Relaxed structures: InGa3Al4N8

Hydrostatic pressure was applied to InGa3Al4N8. The atoms and the lattice relaxed at each pressure.

InGa3Al4N8 (P3m1), at 3 GPa, relaxed in HSE06 (VASP):
{"group": "P3m1", "cell": {"a": 3.164, "c": 20.618}, "sites": [["Al", "1b", "1/3", "2/3", 0.0082], ["Al", "1b", "1/3", "2/3", 0.2523], ["Al", "1b", "1/3", "2/3", 0.4966], ["Al", "1b", "1/3", "2/3", 0.7408], ["Ga", "1a", 0, 0, 0.1299], ["Ga", "1a", 0, 0, 0.3742], ["Ga", "1a", 0, 0, 0.6184], ["In", "1a", 0, 0, 0.8734], ["N", "1a", 0, 0, 0.0356], ["N", "1a", 0, 0, 0.2798], ["N", "1a", 0, 0, 0.5241], ["N", "1a", 0, 0, 0.7682], ["N", "1b", "1/3", "2/3", 0.1613], ["N", "1b", "1/3", "2/3", 0.4055], ["N", "1b", "1/3", "2/3", 0.6497], ["N", "1b", "1/3", "2/3", 0.9181]]}

InGa3Al4N8 (P3m1), at 3 GPa, relaxed in PBEsol (VASP):
{"group": "P3m1", "cell": {"a": 3.167, "c": 20.667}, "sites": [["Al", "1b", "1/3", "2/3", 0.0085], ["Al", "1b", "1/3", "2/3", 0.2525], ["Al", "1b", "1/3", "2/3", 0.4967], ["Al", "1b", "1/3", "2/3", 0.7408], ["Ga", "1a", 0, 0, 0.1299], ["Ga", "1a", 0, 0, 0.3741], ["Ga", "1a", 0, 0, 0.6182], ["In", "1a", 0, 0, 0.873], ["N", "1a", 0, 0, 0.0358], ["N", "1a", 0, 0, 0.28], ["N", "1a", 0, 0, 0.5241], ["N", "1a", 0, 0, 0.768], ["N", "1b", "1/3", "2/3", 0.1613], ["N", "1b", "1/3", "2/3", 0.4055], ["N", "1b", "1/3", "2/3", 0.6496], ["N", "1b", "1/3", "2/3", 0.9184]]}

InGa3Al4N8 (P3m1), at 3 GPa, relaxed in r2SCAN (VASP):
{"group": "P3m1", "cell": {"a": 3.167, "c": 20.684}, "sites": [["Al", "1b", "1/3", "2/3", 0.0085], ["Al", "1b", "1/3", "2/3", 0.2525], ["Al", "1b", "1/3", "2/3", 0.4965], ["Al", "1b", "1/3", "2/3", 0.7406], ["Ga", "1a", 0, 0, 0.13], ["Ga", "1a", 0, 0, 0.3741], ["Ga", "1a", 0, 0, 0.6181], ["In", "1a", 0, 0, 0.8732], ["N", "1a", 0, 0, 0.0357], ["N", "1a", 0, 0, 0.2798], ["N", "1a", 0, 0, 0.5238], ["N", "1a", 0, 0, 0.7677], ["N", "1b", "1/3", "2/3", 0.1617], ["N", "1b", "1/3", "2/3", 0.4057], ["N", "1b", "1/3", "2/3", 0.6497], ["N", "1b", "1/3", "2/3", 0.9187]]}

InGa3Al4N8 (P3m1), at 6 GPa, relaxed in HSE06 (VASP):
{"group": "P3m1", "cell": {"a": 3.15, "c": 20.53}, "sites": [["Al", "1b", "1/3", "2/3", 0.0083], ["Al", "1b", "1/3", "2/3", 0.2524], ["Al", "1b", "1/3", "2/3", 0.4966], ["Al", "1b", "1/3", "2/3", 0.7408], ["Ga", "1a", 0, 0, 0.13], ["Ga", "1a", 0, 0, 0.3742], ["Ga", "1a", 0, 0, 0.6184], ["In", "1a", 0, 0, 0.8733], ["N", "1a", 0, 0, 0.0356], ["N", "1a", 0, 0, 0.2798], ["N", "1a", 0, 0, 0.5241], ["N", "1a", 0, 0, 0.7682], ["N", "1b", "1/3", "2/3", 0.1613], ["N", "1b", "1/3", "2/3", 0.4055], ["N", "1b", "1/3", "2/3", 0.6497], ["N", "1b", "1/3", "2/3", 0.9182]]}

InGa3Al4N8 (P3m1), at 6 GPa, relaxed in PBEsol (VASP):
{"group": "P3m1", "cell": {"a": 3.151, "c": 20.57}, "sites": [["Al", "1b", "1/3", "2/3", 0.0086], ["Al", "1b", "1/3", "2/3", 0.2526], ["Al", "1b", "1/3", "2/3", 0.4967], ["Al", "1b", "1/3", "2/3", 0.7408], ["Ga", "1a", 0, 0, 0.1299], ["Ga", "1a", 0, 0, 0.3741], ["Ga", "1a", 0, 0, 0.6182], ["In", "1a", 0, 0, 0.8728], ["N", "1a", 0, 0, 0.0359], ["N", "1a", 0, 0, 0.28], ["N", "1a", 0, 0, 0.5241], ["N", "1a", 0, 0, 0.7679], ["N", "1b", "1/3", "2/3", 0.1614], ["N", "1b", "1/3", "2/3", 0.4055], ["N", "1b", "1/3", "2/3", 0.6496], ["N", "1b", "1/3", "2/3", 0.9185]]}

InGa3Al4N8 (P3m1), at 6 GPa, relaxed in r2SCAN (VASP):
{"group": "P3m1", "cell": {"a": 3.152, "c": 20.591}, "sites": [["Al", "1b", "1/3", "2/3", 0.0086], ["Al", "1b", "1/3", "2/3", 0.2525], ["Al", "1b", "1/3", "2/3", 0.4965], ["Al", "1b", "1/3", "2/3", 0.7406], ["Ga", "1a", 0, 0, 0.13], ["Ga", "1a", 0, 0, 0.374], ["Ga", "1a", 0, 0, 0.618], ["In", "1a", 0, 0, 0.873], ["N", "1a", 0, 0, 0.0358], ["N", "1a", 0, 0, 0.2798], ["N", "1a", 0, 0, 0.5238], ["N", "1a", 0, 0, 0.7677], ["N", "1b", "1/3", "2/3", 0.1618], ["N", "1b", "1/3", "2/3", 0.4057], ["N", "1b", "1/3", "2/3", 0.6497], ["N", "1b", "1/3", "2/3", 0.9188]]}

InGa3Al4N8 (P3m1), at 12 GPa, relaxed in HSE06 (VASP):
{"group": "P3m1", "cell": {"a": 3.122, "c": 20.356}, "sites": [["Al", "1b", "1/3", "2/3", 0.0085], ["Al", "1b", "1/3", "2/3", 0.2525], ["Al", "1b", "1/3", "2/3", 0.4966], ["Al", "1b", "1/3", "2/3", 0.7407], ["Ga", "1a", 0, 0, 0.13], ["Ga", "1a", 0, 0, 0.3742], ["Ga", "1a", 0, 0, 0.6183], ["In", "1a", 0, 0, 0.873], ["N", "1a", 0, 0, 0.0357], ["N", "1a", 0, 0, 0.2799], ["N", "1a", 0, 0, 0.524], ["N", "1a", 0, 0, 0.768], ["N", "1b", "1/3", "2/3", 0.1614], ["N", "1b", "1/3", "2/3", 0.4055], ["N", "1b", "1/3", "2/3", 0.6496], ["N", "1b", "1/3", "2/3", 0.9184]]}

InGa3Al4N8 (P3m1), at 12 GPa, relaxed in PBEsol (VASP):
{"group": "P3m1", "cell": {"a": 3.122, "c": 20.392}, "sites": [["Al", "1b", "1/3", "2/3", 0.0088], ["Al", "1b", "1/3", "2/3", 0.2527], ["Al", "1b", "1/3", "2/3", 0.4967], ["Al", "1b", "1/3", "2/3", 0.7407], ["Ga", "1a", 0, 0, 0.13], ["Ga", "1a", 0, 0, 0.3741], ["Ga", "1a", 0, 0, 0.6181], ["In", "1a", 0, 0, 0.8725], ["N", "1a", 0, 0, 0.0359], ["N", "1a", 0, 0, 0.28], ["N", "1a", 0, 0, 0.524], ["N", "1a", 0, 0, 0.7678], ["N", "1b", "1/3", "2/3", 0.1615], ["N", "1b", "1/3", "2/3", 0.4055], ["N", "1b", "1/3", "2/3", 0.6495], ["N", "1b", "1/3", "2/3", 0.9186]]}

InGa3Al4N8 (P3m1), at 12 GPa, relaxed in r2SCAN (VASP):
{"group": "P3m1", "cell": {"a": 3.124, "c": 20.421}, "sites": [["Al", "1b", "1/3", "2/3", 0.0088], ["Al", "1b", "1/3", "2/3", 0.2526], ["Al", "1b", "1/3", "2/3", 0.4965], ["Al", "1b", "1/3", "2/3", 0.7405], ["Ga", "1a", 0, 0, 0.13], ["Ga", "1a", 0, 0, 0.374], ["Ga", "1a", 0, 0, 0.618], ["In", "1a", 0, 0, 0.8727], ["N", "1a", 0, 0, 0.0358], ["N", "1a", 0, 0, 0.2798], ["N", "1a", 0, 0, 0.5237], ["N", "1a", 0, 0, 0.7676], ["N", "1b", "1/3", "2/3", 0.1618], ["N", "1b", "1/3", "2/3", 0.4058], ["N", "1b", "1/3", "2/3", 0.6497], ["N", "1b", "1/3", "2/3", 0.9189]]}
